Relaxed structures: VWGe4

Films of VWGe4 with (110) faces were cut to different thicknesses. Each has the bulk's composition, and bare surfaces. Indices refer to the conventional cell of the ordered crystal (C2/m). On the tetragonal axes of the simpler crystal in which V and W aren't told apart, (110) is of the type {101}. The in-plane lattice was held at the bulk's, and all atoms relaxed.

VWGe4 (C2/m), relaxed in PBEsol (GPAW):
{"group": "C2/m", "cell": {"a": 8.811, "b": 3.279, "c": 6.544, "beta": 111.79}, "sites": [["Ge", "4i", 0.1615, 0.5, 0.3358], ["Ge", "4i", 0.1621, 0.5, 0.8262], ["V", "2c", 0, 0, 0.5], ["W", "2a", 0, 0, 0]]}

The (110) surface of VWGe4 (C2/m), 6.1 Å film, relaxed in r2SCAN (VASP):
12
Lattice="6.5744 -0.0004 0 -1.6427 4.4089 0 0 0 18.1044" pbc="T T F"
Ge 0.023 3.828 6.481
Ge 3.198 3.961 6.595
W 0.02 1.231 7.61
V 3.253 1.333 7.825
Ge 4.984 3.079 8.42
Ge 1.57 3.101 8.465
Ge 5.004 0.56 9.639
Ge 1.59 0.582 9.685
V 3.321 2.328 10.279
W -0.02 2.431 10.494
Ge 1.733 4.109 11.509
Ge 4.908 4.242 11.623

The (110) surface of VWGe4 (C2/m), 6.1 Å film, relaxed in PBEsol (GPAW):
12
Lattice="6.5444 -0.0001 0 -1.635 4.407 0 0 0 18.1044" pbc="T T F"
Ge 0.035 3.829 6.511
Ge 3.197 3.958 6.59
W 0.022 1.244 7.61
V 3.242 1.316 7.784
Ge 4.945 3.075 8.436
Ge 1.588 3.093 8.488
Ge 4.956 0.567 9.617
Ge 1.6 0.585 9.668
V 3.303 2.344 10.32
W -0.022 2.416 10.494
Ge 1.713 4.11 11.514
Ge 4.874 4.238 11.593

The (110) surface of VWGe4 (C2/m), 9.1 Å film, relaxed in r2SCAN (VASP):
18
Lattice="6.5744 -0.0004 0 -1.6427 4.4089 0 0 0 21.1483" pbc="T T F"
Ge 0.044 3.814 6.535
Ge 3.239 3.898 6.521
W 0.005 1.238 7.633
V 3.283 1.267 7.616
Ge 4.906 3.064 8.447
Ge 1.675 3.068 8.469
Ge 1.661 0.602 9.561
Ge 4.914 0.603 9.555
W 0 2.441 10.574
V 3.287 2.441 10.574
Ge 1.66 4.279 11.593
Ge 4.913 4.279 11.587
Ge 1.668 1.817 12.701
Ge 4.899 1.814 12.679
W -0.005 3.644 13.515
V 3.291 3.615 13.532
Ge 3.335 0.984 14.627
Ge -0.044 1.069 14.613

The (110) surface of VWGe4 (C2/m), 9.1 Å film, relaxed in PBEsol (GPAW):
18
Lattice="6.5444 -0.0001 0 -1.635 4.407 0 0 0 21.1483" pbc="T T F"
Ge 0.033 3.82 6.55
Ge 3.231 3.9 6.535
W 0.003 1.252 7.634
V 3.268 1.274 7.63
Ge 1.668 3.075 8.486
Ge 4.88 3.073 8.471
Ge 1.656 0.6 9.563
Ge 4.888 0.604 9.557
W 0 2.44 10.574
V 3.272 2.44 10.574
Ge 1.656 4.276 11.591
Ge 4.888 4.28 11.586
Ge 1.664 1.807 12.677
Ge 4.876 1.805 12.663
W -0.003 3.628 13.514
V 3.277 3.606 13.519
Ge 3.313 0.98 14.614
Ge -0.033 1.06 14.599

The (110) surface of VWGe4 (C2/m), 12.2 Å film, relaxed in r2SCAN (VASP):
24
Lattice="6.5744 -0.0004 0 -1.6427 4.4089 0 0 0 24.1922" pbc="T T F"
Ge 0.036 3.806 6.526
Ge 3.242 3.894 6.497
W 0.002 1.235 7.616
V 3.283 1.26 7.58
Ge 1.68 3.065 8.448
Ge 4.896 3.06 8.433
Ge 1.66 0.593 9.542
Ge 4.91 0.599 9.542
W 0.007 2.445 10.577
V 3.282 2.44 10.566
Ge 1.67 4.278 11.602
Ge 4.903 4.281 11.595
Ge 1.671 1.822 12.597
Ge 4.903 1.824 12.59
W -0.007 3.658 13.615
V 3.292 3.662 13.626
Ge -0.018 1.101 14.65
Ge 3.307 1.094 14.65
Ge 4.894 3.037 15.744
Ge 1.678 3.042 15.759
V 4.934 0.433 16.612
W 1.64 0.459 16.576
Ge 3.332 2.208 17.695
Ge -0.036 2.296 17.666

The (110) surface of VWGe4 (C2/m), 12.2 Å film, relaxed in PBEsol (GPAW):
24
Lattice="6.5444 -0.0001 0 -1.635 4.407 0 0 0 24.1922" pbc="T T F"
Ge 3.236 3.902 6.526
Ge 0.028 3.823 6.551
W 0.003 1.258 7.631
V 3.268 1.277 7.616
Ge 1.672 3.081 8.477
Ge 4.874 3.079 8.468
Ge 1.657 0.6 9.554
Ge 4.886 0.608 9.554
W 0.005 2.45 10.584
V 3.268 2.446 10.578
Ge 1.664 4.28 11.603
Ge 4.881 4.285 11.597
Ge 1.663 1.815 12.596
Ge 4.88 1.821 12.589
W -0.005 3.65 13.608
V 3.276 3.654 13.614
Ge -0.022 1.093 14.639
Ge 3.294 1.085 14.639
Ge 1.67 3.022 15.724
Ge 4.873 3.019 15.715
W 1.632 0.435 16.561
V 4.911 0.416 16.576
Ge -0.028 2.278 17.641
Ge 3.308 2.198 17.666
